Relaxed structures: Mn12Si5

In Mn12Si5, every Mn atom was replaced by Fe or Cu. Each began in the structure of Mn12Si5, and the atoms and the lattice relaxed within its symmetry.

Mn12Si5 (R32), spin-polarized, relaxed in r2SCAN (VASP):
{"group": "R32", "cell": {"a": 6.966, "c": 16.056}, "sites": [["Mn", "3a", 0, 0, 0], ["Mn", "6c", 0, 0, 0.3826], ["Mn", "9e", 0, 0.2777, 0.5], ["Mn", "18f", 0.0278, 0.7332, 0.748], ["Si", "6c", 0, 0, 0.1531], ["Si", "9d", 0, 0.354, 0]]}

Mn12Si5 (R32), spin-polarized, relaxed in PBEsol (GPAW):
{"group": "R32", "cell": {"a": 6.602, "c": 15.312}, "sites": [["Mn", "3a", 0, 0, 0], ["Mn", "6c", 0, 0, 0.3851], ["Mn", "9e", 0, 0.2455, 0.5], ["Mn", "18f", 0.0254, 0.7263, 0.7486], ["Si", "6c", 0, 0, 0.1526], ["Si", "9d", 0, 0.3478, 0]]}

Fe12Si5 (R32), spin-polarized, relaxed in PBEsol (GPAW):
{"group": "R32", "cell": {"a": 6.537, "c": 15.42}, "sites": [["Fe", "3a", 0, 0, 0], ["Fe", "6c", 0, 0, 0.3836], ["Fe", "9e", 0, 0.2524, 0.5], ["Fe", "18f", 0.0257, 0.7458, 0.7496], ["Si", "6c", 0, 0, 0.1461], ["Si", "9d", 0, 0.3467, 0]]}

Cu12Si5 (R32), relaxed in PBEsol (GPAW):
{"group": "R32", "cell": {"a": 6.883, "c": 15.0}, "sites": [["Cu", "3a", 0, 0, 0], ["Cu", "6c", 0, 0, 0.3891], ["Cu", "9e", 0, 0.2915, 0.5], ["Cu", "18f", 0.0112, 0.6413, 0.4158], ["Si", "6c", 0, 0, 0.1654], ["Si", "9d", 0, 0.3495, 0]]}
